Relaxed structures: HfZrN2

The amount of C in HfZrN2 was varied, by putting it in place of one N atom in cells of 36, 16 and 8 atoms. In each cell the atoms and the lattice relaxed.

C substituting for N in HfZrN2 (P-6m2), 5.56% C, relaxed in PBEsol:
{"group": "R3m", "cell": {"a": 9.447, "c": 16.277}, "sites": [["C", "3a", 0, 0, 0.2509], ["Hf", "9b", 0.1106, 0.5553, 0.9991], ["Hf", "9b", 0.1108, 0.5554, 0.3333], ["Hf", "9b", 0.1109, 0.2218, 0.0001], ["N", "3a", 0, 0, 0.0812], ["N", "3a", 0, 0, 0.4169], ["N", "3a", 0, 0, 0.5847], ["N", "3a", 0, 0, 0.7489], ["N", "3a", 0, 0, 0.9174], ["N", "18c", 0.0001, 0.3347, 0.2511], ["N", "18c", 0.0001, 0.334, 0.7489], ["Zr", "9b", 0.2217, 0.1108, 0.4998], ["Zr", "9b", 0.2219, 0.4439, 0.8343], ["Zr", "9b", 0.2221, 0.4441, 0.5]]}

C substituting for N in HfZrN2 (P-6m2), 12.5% C, relaxed in PBEsol:
16
Lattice="-1.5781 -2.7349 -5.427 1.5794 2.7341 -5.427 6.3142 0.0005 -0.0008" pbc="T T T"
N 0.012 -0.007 -9.531
N 3.148 -0.016 -9.515
Zr 1.582 0.914 -8.128
Zr 4.735 0.912 -8.125
C 0.001 -0.001 -6.769
N 3.158 -0.002 -6.766
Hf 1.581 -0.913 -5.444
Hf 4.734 -0.914 -5.44
Hf 3.156 1.824 -5.428
Hf 6.316 1.826 -5.44
N 3.166 0.017 -4.088
N 6.305 0.006 -4.07
Zr 1.578 0.908 -2.701
Zr 4.738 0.91 -2.714
N 3.158 0.001 -1.339
N 6.313 0.001 -1.34

C substituting for N in HfZrN2 (P-6m2), 25% C, relaxed in PBEsol:
8
Lattice="1.5839 2.7433 0 -3.1677 0 0 0 0 10.8947" pbc="T T T"
N 0 0 1.3
Zr -1.584 0.914 2.747
C 0 0 4.102
Hf 0 1.829 5.428
N 0 0 6.837
Zr -1.584 0.914 8.172
N 0 0 9.548
Hf 0 1.829 10.891
